Relaxed structures from a DFT study of interstitial Co in ZrO2 (Pca21)

They can include metastable forms and reference structures, such as a clean host or a free molecule. Learned potentials proposed many of the starting structures, and made any amorphous part.

A periodic cell (CoO64Zr32, charge +4, atomic moments summing to 1 μB), relaxed in r2SCAN:
97
Lattice="10.5722 0 0 5.2861 -10.1442 0 5.2861 0 -10.1948" pbc="T T T"
O 9.323 -4.905 -8.962
O 11.94 -0.255 -8.955
O 14.654 -9.953 -8.893
O 17.317 -5.324 -8.911
O 12.004 -5.243 -8.949
O 14.645 -4.866 -8.939
O 6.766 -0.177 -8.911
O 20.062 -9.854 -8.792
O 16.46 -7.892 -8.491
O 6.032 -2.943 -8.458
O 11.253 -7.888 -8.399
O 13.859 -7.234 -8.382
O 11.276 -2.911 -8.399
O 8.65 -2.246 -8.445
O 13.942 -2.14 -8.388
O 8.75 -7.425 -8.22
Zr 17.946 -8.97 -7.658
Zr 15.667 -6.203 -7.658
Zr 10.475 -6.02 -7.706
Zr 7.763 -3.905 -7.682
Zr 13.067 -3.855 -7.671
Zr 5.173 -1.347 -7.671
Zr 13.1 -8.943 -7.594
Zr 10.334 -1.249 -7.648
Co 9.962 -8.694 -7.402
O 11.265 -9.832 -6.588
O 8.854 -9.817 -6.4
O 6.488 -5.187 -6.374
O 11.812 -5.219 -6.373
O 9.155 -4.938 -6.386
O 14.438 -4.847 -6.374
O 11.567 -0.12 -6.354
O 14.202 -10.079 -6.299
O 9.981 -7.416 -6.081
O 7.114 -2.709 -6.001
O 17.669 -7.868 -5.877
O 15.107 -7.309 -5.917
O 12.487 -2.834 -5.883
O 4.563 -2.133 -5.871
O 9.833 -2.279 -5.835
O 12.518 -7.908 -5.743
Zr 8.05 -6.249 -5.135
Zr 13.424 -6.243 -5.097
Zr 5.431 -3.856 -5.118
Zr 10.774 -3.89 -5.072
Zr 13.35 -1.196 -5.098
Zr 15.942 -8.922 -5.003
Zr 8.154 -1.333 -4.947
Zr 10.741 -8.823 -4.743
O 6.771 -0.135 -3.908
O 9.399 -10.059 -3.806
O 6.752 -5.288 -3.847
O 12.03 -5.284 -3.815
O 9.357 -4.933 -3.842
O 14.702 -4.911 -3.822
O 12.058 -0.176 -3.82
O 14.719 -10.034 -3.725
O 8.906 -7.461 -3.587
O 6.127 -2.849 -3.385
O 3.422 -2.269 -3.369
O 6.119 -7.932 -3.279
O 14.055 -7.346 -3.336
O 11.347 -2.905 -3.301
O 8.741 -2.269 -3.225
O 11.44 -7.921 -3.091
Zr 7.838 -8.979 -2.58
Zr 7.797 -3.953 -2.555
Zr 13.117 -3.909 -2.558
Zr 5.164 -1.255 -2.56
Zr 13.174 -8.991 -2.499
Zr 5.161 -6.271 -2.549
Zr 10.439 -6.217 -2.532
Zr 10.504 -1.251 -2.496
O 9.184 -9.988 -1.284
O 6.544 -5.261 -1.288
O 11.855 -5.317 -1.27
O 3.893 -4.934 -1.284
O 9.199 -4.904 -1.294
O 1.293 -0.203 -1.294
O 6.555 -0.23 -1.331
O 14.5 -9.997 -1.181
O 7.238 -7.945 -0.769
O 9.829 -7.304 -0.819
O 1.941 -2.882 -0.785
O 7.224 -2.89 -0.767
O 4.58 -2.231 -0.799
O 4.582 -7.303 -0.743
O 9.887 -2.211 -0.685
O 12.561 -8.034 -0.646
Zr 5.525 -8.994 -0.106
Zr 10.71 -9.007 -0.084
Zr 8.125 -6.266 -0.011
Zr 13.382 -6.298 -0.042
Zr 5.452 -3.887 -0.043
Zr 10.779 -3.929 -0.044
Zr 2.821 -1.187 -0.004
Zr 8.071 -1.244 -0.028

A periodic cell (CoO64Zr32, charge +4, atomic moments summing to 2.9 μB), relaxed in r2SCAN:
97
Lattice="10.5722 0 0 5.2861 -10.1442 0 5.2861 0 -10.1948" pbc="T T T"
O 11.981 -5.249 -8.957
O 9.321 -4.848 -8.962
O 11.96 -0.226 -8.95
O 14.66 -9.954 -8.893
O 17.292 -5.301 -8.919
O 14.626 -4.859 -8.942
O 6.768 -0.157 -8.914
O 20.058 -9.82 -8.784
O 16.432 -7.896 -8.483
O 6.036 -2.94 -8.467
O 11.259 -7.902 -8.378
O 13.844 -7.229 -8.382
O 11.297 -2.889 -8.421
O 8.645 -2.223 -8.425
O 13.957 -2.135 -8.376
O 8.668 -7.307 -8.309
Zr 17.97 -8.908 -7.684
Zr 15.658 -6.198 -7.658
Zr 10.435 -6.025 -7.731
Zr 7.764 -3.901 -7.685
Zr 13.052 -3.864 -7.674
Zr 13.118 -8.95 -7.582
Zr 5.19 -1.396 -7.614
Zr 10.358 -1.24 -7.648
Co 10.021 -8.778 -7.364
O 11.376 -9.945 -6.51
O 8.889 -9.877 -6.436
O 6.487 -5.191 -6.375
O 11.79 -5.229 -6.389
O 9.144 -4.953 -6.381
O 14.427 -4.852 -6.375
O 11.605 -0.121 -6.361
O 14.262 -10.051 -6.29
O 9.932 -7.46 -6.128
O 7.092 -2.697 -6.01
O 17.695 -7.884 -5.886
O 15.116 -7.301 -5.913
O 12.472 -2.843 -5.886
O 9.818 -2.28 -5.846
O 4.54 -2.169 -5.846
O 12.498 -7.912 -5.728
Zr 8.038 -6.254 -5.132
Zr 13.418 -6.258 -5.101
Zr 5.429 -3.881 -5.106
Zr 10.762 -3.897 -5.081
Zr 13.337 -1.213 -5.09
Zr 15.953 -8.928 -5.023
Zr 8.137 -1.299 -4.976
Zr 10.769 -8.8 -4.691
O 6.75 -5.282 -3.85
O 6.775 -0.126 -3.867
O 9.404 -10.067 -3.824
O 12.023 -5.289 -3.823
O 9.345 -4.933 -3.841
O 14.692 -4.917 -3.82
O 12.055 -0.179 -3.821
O 14.725 -10.024 -3.722
O 8.953 -7.481 -3.62
O 6.11 -2.857 -3.377
O 6.144 -7.916 -3.3
O 14.058 -7.347 -3.331
O 11.336 -2.909 -3.308
O 3.405 -2.265 -3.349
O 8.723 -2.256 -3.258
O 11.456 -7.915 -3.053
Zr 7.84 -8.984 -2.592
Zr 7.797 -3.939 -2.562
Zr 13.108 -3.917 -2.553
Zr 5.162 -1.255 -2.556
Zr 13.191 -8.99 -2.475
Zr 5.158 -6.276 -2.547
Zr 10.438 -6.201 -2.526
Zr 10.495 -1.258 -2.502
O 9.182 -9.982 -1.288
O 6.547 -5.259 -1.297
O 11.846 -5.308 -1.272
O 3.895 -4.932 -1.282
O 9.194 -4.901 -1.297
O 1.295 -0.202 -1.303
O 6.555 -0.234 -1.317
O 14.504 -10.001 -1.164
O 7.239 -7.943 -0.783
O 9.823 -7.297 -0.819
O 1.936 -2.88 -0.784
O 7.225 -2.889 -0.773
O 4.579 -2.22 -0.79
O 4.592 -7.306 -0.745
O 9.875 -2.217 -0.704
O 12.562 -8.036 -0.629
Zr 5.538 -8.994 -0.113
Zr 10.71 -9.005 -0.087
Zr 5.451 -3.885 -0.058
Zr 8.116 -6.261 -0.017
Zr 13.384 -6.303 -0.011
Zr 10.775 -3.928 -0.049
Zr 8.068 -1.251 -0.017
Zr 2.818 -1.19 0

A periodic cell (CoO128Zr64, charge +3), relaxed in r2SCAN:
193
Lattice="0 10.1442 10.1948 0 10.1442 -10.1948 -10.5722 10.1442 0" pbc="T T T"
O -3.853 14.995 -8.899
O -6.514 15.416 -8.912
O -9.099 20.141 -8.905
O -1.101 10.402 -8.814
O -7.212 18.089 -8.389
O -1.838 12.864 -8.234
Zr -8.094 16.403 -7.673
Zr -0.164 8.818 -7.629
Zr -3.135 11.311 -7.623
Zr -5.499 14.076 -7.634
Co -0.618 11.591 -7.411
O -9.86 20.59 -6.577
O -1.697 10.426 -6.376
O -4.099 15.052 -6.363
O -6.752 15.433 -6.35
O -6.862 20.395 -6.322
O -0.637 12.931 -6.033
O -8.758 17.597 -5.964
O -3.484 12.406 -5.853
O -0.754 7.999 -5.829
O -6.052 13.043 -5.833
O -3.365 17.412 -5.821
O -5.998 18.065 -5.803
O -8.612 22.505 -5.725
Zr -2.542 8.96 -5.079
Zr -7.796 14.032 -5.098
Zr -2.524 14.038 -5.131
Zr -10.442 16.413 -5.098
Zr -5.131 16.384 -5.084
Zr -5.218 11.364 -5.047
Zr -7.702 19.005 -4.969
Zr -10.458 21.619 -4.79
O -9.124 20.159 -3.906
O -1.215 5.266 -3.818
O -3.869 9.981 -3.807
O -6.523 10.322 -3.788
O -1.217 10.259 -3.794
O -9.166 15.042 -3.821
O -3.844 14.99 -3.822
O -6.509 15.393 -3.8
O -1.246 15.381 -3.827
O -3.841 20.099 -3.795
O -6.455 20.443 -3.771
O -9.155 25.172 -3.804
O -1.761 12.869 -3.511
O -1.931 7.923 -3.304
O -4.548 12.36 -3.262
O -7.205 13.004 -3.292
O -9.809 17.446 -3.333
O -4.566 17.383 -3.271
O -1.929 18.09 -3.275
O -7.175 23.161 -3.282
O -7.175 18.058 -3.236
O -9.777 22.528 -3.121
Zr -0.173 3.882 -2.554
Zr -2.811 6.256 -2.553
Zr -8.089 11.319 -2.556
Zr -2.808 16.395 -2.564
Zr -5.458 8.949 -2.529
Zr -0.163 8.927 -2.541
Zr -2.812 11.322 -2.543
Zr -5.454 14.031 -2.531
Zr -0.173 14.097 -2.518
Zr -8.1 16.356 -2.531
Zr -5.392 19.084 -2.513
Zr -8.021 21.475 -2.528
O -1.431 5.25 -1.277
O -4.067 9.962 -1.263
O -1.429 10.33 -1.27
O -9.36 15.029 -1.27
O -4.073 15.047 -1.271
O -6.717 15.402 -1.257
O -1.432 15.399 -1.277
O -9.345 20.095 -1.311
O -4.051 20.103 -1.261
O -6.694 20.457 -1.258
O -9.346 25.162 -1.262
O -6.716 10.339 -1.243
O -0.73 7.948 -0.752
O -3.361 12.356 -0.762
O -0.739 13.021 -0.76
O -6.016 23.155 -0.751
O -0.731 2.875 -0.719
O -3.36 7.261 -0.726
O -5.994 7.951 -0.722
O -8.649 12.34 -0.727
O -6.01 13.03 -0.716
O -8.666 17.413 -0.745
O -3.363 17.43 -0.742
O -5.999 18.1 -0.698
O -0.725 18.1 -0.713
O -8.612 22.442 -0.675
O -3.361 22.468 -0.692
O -8.64 27.551 -0.725
Zr -10.375 11.316 -0.086
Zr -2.501 3.889 -0.038
Zr -5.124 6.257 -0.005
Zr -7.77 8.965 0.018
Zr -2.504 8.975 0.004
Zr -5.133 11.322 0.007
Zr -7.764 14.034 -0.001
Zr -2.496 14.03 0.019
Zr -10.416 16.424 -0.021
Zr -5.141 16.398 0.009
Zr -7.792 19.112 -0.01
Zr -2.499 19.072 -0.006
Zr -10.42 21.47 -0.018
Zr -5.17 21.46 -0.037
Zr -7.773 24.163 0.009
Zr -10.41 26.533 -0.023
O -1.27 5.259 1.25
O -3.873 9.957 1.292
O -1.237 10.34 1.277
O -6.489 10.353 1.323
O -3.875 15.038 1.28
O -9.149 15.06 1.271
O -6.517 15.405 1.284
O -1.228 15.416 1.277
O -9.181 20.091 1.263
O -3.928 20.061 1.271
O -6.543 20.49 1.284
O -9.159 25.173 1.28
O -4.591 7.26 1.825
O -1.95 7.955 1.816
O -9.886 12.444 1.787
O -4.582 12.357 1.803
O -7.264 13.039 1.83
O -1.952 13.04 1.832
O -9.903 17.387 1.831
O -4.595 17.404 1.826
O -7.267 18.104 1.813
O -1.941 18.126 1.816
O -9.9 22.485 1.81
O -4.671 22.528 1.762
O -7.26 23.2 1.847
O -9.851 27.536 1.758
Zr -0.128 4.114 2.513
Zr -2.845 6.284 2.545
Zr -0.184 8.969 2.544
Zr -5.454 14.037 2.548
Zr -2.832 16.395 2.544
Zr -5.525 19.076 2.548
Zr -8.131 21.481 2.539
Zr -5.475 8.957 2.56
Zr -2.828 11.338 2.557
Zr -8.073 11.359 2.606
Zr -0.172 14.04 2.55
Zr -8.088 16.421 2.565
O -1.435 5.238 3.822
O -4.138 9.983 3.847
O -1.465 10.331 3.837
O -4.077 15.042 3.826
O -9.366 15.071 3.844
O -6.717 15.401 3.832
O -1.442 15.436 3.834
O -9.404 20.12 3.825
O -6.795 20.482 3.847
O -9.373 25.24 3.836
O -4.234 20.132 3.857
O -6.003 12.999 4.338
O -3.388 17.44 4.345
O -0.732 7.956 4.378
O -3.365 12.342 4.385
O -0.725 13.048 4.377
O -8.668 17.423 4.374
O -6.049 18.078 4.357
O -8.687 22.507 4.363
Zr -2.502 8.968 5.102
Zr -5.132 11.347 5.137
Zr -7.758 14.046 5.114
Zr -2.491 14.038 5.095
Zr -10.42 16.441 5.129
Zr -5.141 16.409 5.095
Zr -7.802 19.112 5.101
Zr -10.438 21.482 5.099
O -1.226 10.335 6.401
O -3.866 15.038 6.379
O -6.498 15.41 6.387
O -9.166 20.105 6.376
O -4.555 12.335 6.937
O -1.938 13.034 6.929
O -9.87 17.399 6.94
O -4.573 17.423 6.908
O -7.227 18.098 6.928
O -9.864 22.476 6.939
Zr -0.173 8.955 7.644
Zr -5.442 14.042 7.648
Zr -2.792 11.333 7.658
Zr -8.073 16.405 7.659
O -4.051 15.011 8.939
O -6.699 15.4 8.934
O -9.345 20.087 8.911
O -1.416 10.329 8.976

A periodic cell (CoO128Zr64, charge +1, atomic moments summing to 2 μB), relaxed in r2SCAN:
193
Lattice="0 10.1442 10.1948 0 10.1442 -10.1948 -10.5722 10.1442 0" pbc="T T T"
O -1.203 10.331 -8.91
O -3.86 15.039 -8.915
O -6.498 15.415 -8.917
O -1.937 13.032 -8.375
O -7.204 18.095 -8.37
Zr -0.165 8.958 -7.644
Zr -2.804 11.339 -7.643
Zr -5.445 14.04 -7.65
Zr -8.085 16.395 -7.646
O -1.433 10.335 -6.36
O -4.066 15.036 -6.366
O -6.712 15.407 -6.365
O -9.377 20.117 -6.349
O -0.71 7.954 -5.833
O -3.354 12.337 -5.815
O -5.992 13.033 -5.823
O -0.719 13.034 -5.826
O -8.639 17.415 -5.828
O -3.352 17.415 -5.822
O -5.993 18.093 -5.821
O -8.669 22.502 -5.776
Zr -2.488 8.956 -5.105
Zr -5.125 11.335 -5.101
Zr -7.764 14.033 -5.099
Zr -2.484 14.041 -5.101
Zr -10.412 16.401 -5.104
Zr -5.122 16.395 -5.097
Zr -7.765 19.096 -5.079
Zr -10.439 21.492 -5.075
O -1.204 5.26 -3.814
O -3.864 9.959 -3.827
O -6.509 10.334 -3.82
O -1.222 10.329 -3.819
O -9.141 15.035 -3.815
O -3.867 15.022 -3.813
O -6.501 15.401 -3.817
O -1.224 15.409 -3.816
O -9.145 20.113 -3.815
O -3.855 20.109 -3.812
O -6.495 20.483 -3.81
O -9.147 25.175 -3.82
O -1.923 7.96 -3.275
O -4.572 12.33 -3.257
O -7.206 13.021 -3.28
O -1.92 13.021 -3.289
O -9.85 17.428 -3.291
O -4.574 17.411 -3.271
O -7.21 18.111 -3.272
O -1.933 18.103 -3.264
O -7.214 23.182 -3.283
O -9.872 22.476 -3.248
Zr -2.796 6.265 -2.553
Zr -5.449 8.957 -2.559
Zr -0.146 8.978 -2.555
Zr -8.125 11.322 -2.62
Zr -2.78 11.321 -2.581
Zr -5.447 14.025 -2.553
Zr -8.097 16.427 -2.569
Zr -2.809 16.402 -2.558
Zr -8.08 21.483 -2.552
Zr -0.155 3.888 -2.549
Zr -0.158 14.039 -2.549
Zr -5.434 19.119 -2.545
O -1.425 5.27 -1.27
O -4.016 9.926 -1.282
O -6.741 10.341 -1.262
O -1.402 10.351 -1.272
O -4.071 15.024 -1.265
O -9.371 15.093 -1.276
O -6.695 15.439 -1.287
O -1.421 15.421 -1.269
O -9.34 20.109 -1.269
O -4.061 20.11 -1.267
O -6.702 20.489 -1.269
O -9.35 25.181 -1.273
O -8.739 12.492 -0.862
O -3.3 12.361 -0.763
O -0.726 2.889 -0.731
O -3.336 7.257 -0.717
O -5.987 7.958 -0.732
O -0.691 7.972 -0.736
O -6.02 13.006 -0.671
O -0.691 13.055 -0.713
O -8.624 17.416 -0.719
O -3.341 17.41 -0.726
O -5.98 18.117 -0.716
O -0.699 18.115 -0.715
O -8.625 22.487 -0.723
O -3.355 22.491 -0.729
O -5.992 23.183 -0.726
O -8.644 27.55 -0.748
Zr -2.487 3.899 -0.007
Zr -5.113 6.254 -0.004
Zr -7.766 8.888 0.012
Zr -2.443 8.951 -0.008
Zr -10.446 11.344 0.007
Zr -4.92 11.311 0.017
Zr -2.461 14.065 0.001
Zr -7.803 14.204 -0.018
Zr -10.427 16.43 0.006
Zr -5.104 16.426 -0.007
Zr -7.759 19.118 -0.003
Zr -2.479 19.112 0.001
Zr -10.399 21.486 -0.005
Zr -5.117 21.485 -0.003
Zr -7.762 24.189 -0.005
Zr -10.412 26.549 -0.01
Co -7.344 11.695 0.202
O -1.219 5.265 1.28
O -9.089 10.01 1.279
O -3.787 9.965 1.299
O -6.427 10.319 1.283
O -1.186 10.338 1.286
O -3.858 15.041 1.28
O -9.158 15.067 1.289
O -6.51 15.431 1.273
O -1.211 15.42 1.28
O -9.13 20.117 1.275
O -3.849 20.113 1.281
O -6.492 20.489 1.279
O -9.146 25.189 1.277
O -4.564 7.28 1.818
O -1.909 7.947 1.813
O -9.879 12.351 1.83
O -4.528 12.354 1.824
O -7.245 13.019 1.8
O -1.919 13.038 1.814
O -9.853 17.427 1.826
O -4.567 17.417 1.821
O -7.217 18.117 1.835
O -1.929 18.103 1.829
O -9.851 22.489 1.827
O -4.575 22.487 1.828
O -7.216 23.185 1.823
O -9.838 27.583 1.8
Zr -2.8 6.263 2.546
Zr -0.147 8.971 2.549
Zr -5.442 14.042 2.534
Zr -0.154 14.037 2.543
Zr -5.44 19.12 2.54
Zr -8.079 21.482 2.544
Zr -0.17 3.899 2.552
Zr -5.424 8.953 2.571
Zr -2.759 11.349 2.579
Zr -8.09 16.436 2.567
Zr -2.8 16.406 2.55
Zr -8.125 11.336 2.676
O -1.428 5.268 3.83
O -4.065 9.971 3.836
O -1.418 10.325 3.839
O -9.353 15.037 3.83
O -4.073 15.024 3.823
O -6.701 15.406 3.819
O -1.422 15.409 3.83
O -9.342 20.104 3.821
O -4.07 20.107 3.828
O -6.702 20.483 3.827
O -9.352 25.179 3.828
O -6.716 10.317 3.851
O -6.018 13.006 4.328
O -0.719 13.02 4.35
O -0.706 7.958 4.377
O -3.347 12.34 4.391
O -8.635 17.407 4.385
O -3.351 17.404 4.372
O -5.993 18.099 4.366
O -8.632 22.478 4.375
Zr -2.477 8.957 5.108
Zr -5.122 11.335 5.103
Zr -2.476 14.043 5.099
Zr -7.759 14.061 5.098
Zr -10.42 16.405 5.1
Zr -5.117 16.405 5.09
Zr -7.755 19.109 5.084
Zr -10.415 21.472 5.075
O -1.214 10.338 6.384
O -3.856 15.042 6.375
O -6.502 15.409 6.367
O -9.156 20.089 6.361
O -4.573 12.345 6.917
O -1.926 13.038 6.921
O -9.866 17.408 6.927
O -4.574 17.42 6.92
O -7.216 18.101 6.917
O -9.867 22.488 6.871
Zr -2.799 11.34 7.645
Zr -5.442 14.039 7.646
Zr -8.092 16.399 7.628
Zr -0.161 8.964 7.651
O -1.431 10.343 8.935
O -4.066 15.037 8.923
O -6.708 15.416 8.918
O -9.366 20.151 8.925

A periodic cell (CoO128Zr64, charge -1), relaxed in r2SCAN:
193
Lattice="0 10.1442 10.1948 0 10.1442 -10.1948 -10.5722 10.1442 0" pbc="T T T"
O -1.243 10.28 -9.008
O -9.136 20.087 -8.981
O -3.86 15.012 -8.914
O -6.505 15.412 -8.924
O -7.21 18.092 -8.381
O -1.904 12.992 -8.338
Zr -0.123 8.974 -7.652
Zr -2.954 11.324 -7.652
Co -0.449 11.596 -7.705
Zr -5.464 14.059 -7.654
Zr -8.094 16.408 -7.651
O -1.374 10.423 -6.443
O -4.071 15.038 -6.369
O -6.703 15.4 -6.371
O -9.229 19.933 -6.316
O -0.709 7.977 -5.815
O -3.356 12.34 -5.817
O -5.993 13.029 -5.836
O -8.611 17.346 -5.79
O -3.354 17.41 -5.827
O -5.99 18.097 -5.835
O -8.589 22.485 -5.8
O -0.665 13.228 -5.529
Zr -10.366 21.505 -5.152
Zr -2.462 8.979 -5.111
Zr -5.141 11.34 -5.09
Zr -7.772 14.038 -5.11
Zr -2.49 14.059 -5.064
Zr -10.4 16.408 -5.102
Zr -5.125 16.405 -5.101
Zr -7.741 19.1 -5.104
O -1.228 10.353 -3.857
O -1.217 5.265 -3.819
O -3.866 9.956 -3.829
O -6.504 10.321 -3.837
O -9.15 15.023 -3.813
O -3.885 15.044 -3.802
O -6.512 15.41 -3.813
O -1.246 15.459 -3.793
O -9.146 20.121 -3.815
O -3.865 20.11 -3.834
O -6.503 20.475 -3.825
O -9.146 25.187 -3.811
O -1.947 7.971 -3.29
O -4.596 12.33 -3.268
O -7.209 13.015 -3.315
O -9.872 17.414 -3.275
O -4.581 17.416 -3.278
O -1.955 18.112 -3.28
O -7.218 23.185 -3.263
O -1.992 13.072 -3.19
O -7.225 18.095 -3.242
O -9.851 22.492 -3.237
Zr -0.164 3.883 -2.562
Zr -2.797 6.257 -2.555
Zr -5.443 8.955 -2.563
Zr -0.16 8.983 -2.579
Zr -8.085 11.32 -2.602
Zr -2.81 11.331 -2.553
Zr -0.177 14.037 -2.574
Zr -5.452 19.104 -2.558
Zr -8.104 21.483 -2.559
Zr -5.469 14.034 -2.539
Zr -8.106 16.395 -2.537
Zr -2.811 16.407 -2.541
O -1.433 5.25 -1.268
O -4.067 9.951 -1.28
O -6.706 10.329 -1.298
O -1.423 10.333 -1.292
O -9.385 15.024 -1.253
O -4.087 15.029 -1.265
O -6.745 15.38 -1.254
O -1.438 15.405 -1.26
O -9.359 20.101 -1.278
O -4.07 20.098 -1.286
O -6.713 20.474 -1.28
O -9.364 25.167 -1.273
O -0.748 2.843 -0.785
O -8.628 12.339 -0.842
O -0.719 18.084 -0.759
O -3.346 7.257 -0.729
O -5.985 7.943 -0.743
O -0.711 7.952 -0.741
O -3.354 12.322 -0.712
O -6.003 13.021 -0.717
O -0.7 13.034 -0.717
O -8.645 17.406 -0.72
O -3.364 17.396 -0.713
O -5.996 18.098 -0.716
O -8.626 22.466 -0.702
O -3.359 22.466 -0.716
O -6.001 23.172 -0.733
O -8.631 27.538 -0.727
Zr -10.38 11.303 -0.105
Zr -2.46 3.878 0
Zr -5.117 6.254 -0.009
Zr -7.752 8.959 -0.026
Zr -2.475 8.96 -0.018
Zr -5.136 11.321 -0.005
Zr -7.801 13.994 0.039
Zr -2.484 14.028 -0.01
Zr -10.419 16.398 0.017
Zr -5.14 16.387 0.007
Zr -7.782 19.109 -0.021
Zr -2.478 19.096 -0.02
Zr -10.411 21.477 -0.014
Zr -5.148 21.463 -0.037
Zr -7.774 24.179 -0.008
Zr -10.411 26.545 -0.009
O -1.223 5.24 1.284
O -3.86 9.951 1.267
O -6.503 10.311 1.254
O -1.222 10.333 1.258
O -3.855 15.026 1.278
O -9.119 15.09 1.294
O -6.496 15.396 1.289
O -1.214 15.404 1.278
O -9.154 20.101 1.265
O -3.92 20.069 1.259
O -6.527 20.489 1.266
O -9.148 25.167 1.277
O -9.727 12.523 1.54
O -4.574 7.259 1.811
O -1.932 7.955 1.815
O -4.574 12.326 1.823
O -7.195 13.008 1.842
O -1.935 13.03 1.82
O -9.869 17.422 1.836
O -4.589 17.392 1.842
O -7.225 18.11 1.814
O -1.929 18.09 1.817
O -9.873 22.472 1.825
O -4.616 22.497 1.792
O -7.233 23.188 1.828
O -9.833 27.547 1.802
Zr -2.807 6.258 2.534
Zr -5.453 8.976 2.529
Zr -0.162 8.97 2.536
Zr -2.806 11.329 2.528
Zr -5.45 14.019 2.547
Zr -0.161 14.036 2.536
Zr -8.08 16.411 2.549
Zr -2.798 16.404 2.537
Zr -5.471 19.097 2.528
Zr -8.095 21.478 2.528
Zr -8.199 11.308 2.573
Zr -0.143 3.919 2.671
O -1.426 5.316 3.84
O -4.056 9.955 3.813
O -1.425 10.339 3.804
O -6.672 10.357 3.812
O -4.056 15.037 3.827
O -6.695 15.421 3.831
O -1.419 15.419 3.824
O -9.352 20.111 3.803
O -4.08 20.094 3.833
O -6.712 20.481 3.814
O -9.359 25.161 3.824
O -9.311 15.057 3.859
O -0.7 7.982 4.389
O -3.351 12.336 4.36
O -0.713 13.034 4.36
O -5.966 13.06 4.404
O -8.646 17.425 4.372
O -3.343 17.421 4.385
O -5.998 18.098 4.364
O -8.634 22.48 4.364
Zr -2.49 8.969 5.076
Zr -5.127 11.326 5.075
Zr -2.481 14.037 5.079
Zr -7.742 14.057 5.11
Zr -10.417 16.415 5.108
Zr -5.112 16.404 5.086
Zr -7.769 19.107 5.077
Zr -10.415 21.477 5.066
O -1.226 10.342 6.34
O -9.158 20.099 6.336
O -3.854 15.033 6.374
O -6.495 15.412 6.376
O -4.585 12.335 6.926
O -1.944 13.031 6.897
O -9.866 17.408 6.923
O -4.578 17.398 6.925
O -7.226 18.103 6.914
O -9.872 22.473 6.889
Zr -0.183 8.96 7.604
Zr -2.809 11.336 7.624
Zr -5.442 14.034 7.642
Zr -8.09 16.404 7.647
O -1.434 10.31 8.865
O -4.062 15.023 8.926
O -6.711 15.403 8.922
O -9.337 20.07 8.867
